Crystal record: LaZnGe (Imma)

This crystal was built from LaZnAl (Ima2) by replacing Al by Ge.

Method
The DFT code relaxed the cell in r2SCAN, with the DFT code's soft PAW datasets, plane waves to 500 eV, Gaussian smearing of 0.1 eV. A copy was also relaxed with PBEsol.

Computing times, on virtual CPUs of a shared AMD EPYC server
Method | k-points | One run
r2SCAN | 9×9×9 | 1.7 min on 1 CPU
PBEsol | 9×9×9 | 88 s on 1 CPU
HSE06 | 7×7×7 | 2.2 min on 6 CPUs
HISS | 7×7×7 | 2.5 min on 6 CPUs
One run is the wall time to compute the 6-atom cell from scratch, at fixed geometry with those k-points, plus any analysis of its bands, orbitals and charges, which differs between methods.

The cell's proportions changed by 22% as it relaxed. The plasma energy is the unscreened one, from the bands' slopes on the Fermi surface, which was sampled on a fine grid of its own, and not on the k-mesh. It is not the plasmon's energy, which is shifted by transitions between bands. Among metals that have been measured, Drude fits to optical data mostly come within 10% of such values for simple and noble metals. They are up to about 40% lower for transition metals and their compounds, and lower still for strongly correlated ones. The mean over directions is a root mean square. The resistivity is only the part that phonons cause in a perfect, ordered crystal, by the Boltzmann equation with harmonic phonons and no thermal expansion. In tests, half of 74 compounds measured 1.1 to 2 times r2SCAN's value, or 1.2 to 2.1 times PBEsol's, in part from their defects. A quarter measured more, carbides often several times as much, and a few about a third less than was computed. The mean over directions is the inverse of the mean conductivity, and is near a polycrystal's value.

Structure
{"space_group": "Imma (No. 74)", "abc_angstrom": [4.271, 8.843, 7.418], "angles": [90, 90, 90], "sites": [["Ge", "4e", 0, 0.25, 0.6571], ["Zn", "4e", 0, 0.25, 0.3255], ["La", "4a", 0, 0, 0]]}

Stability
At 0 K, r2SCAN finds no imaginary vibration in a supercell of 162 atoms.

Properties
Formation energy (eV/atom): r2SCAN gives −0.676, PBEsol gives −0.619
Volume per atom (Å³): r2SCAN gives 23.35, PBEsol gives 22.47
Resistivity from phonons at 300 K (mean over directions), in μΩ cm: r2SCAN gives 63.2, PBEsol gives 60.2
Drude plasma energy (mean over directions), in eV: r2SCAN gives 3.02, PBEsol gives 3.11

It has no band gap in r2SCAN. It has none in HSE06 or HISS either.

Experiment
A sample of this composition has been made, with a cell that fits P63/mmc (Pani et al., 2009).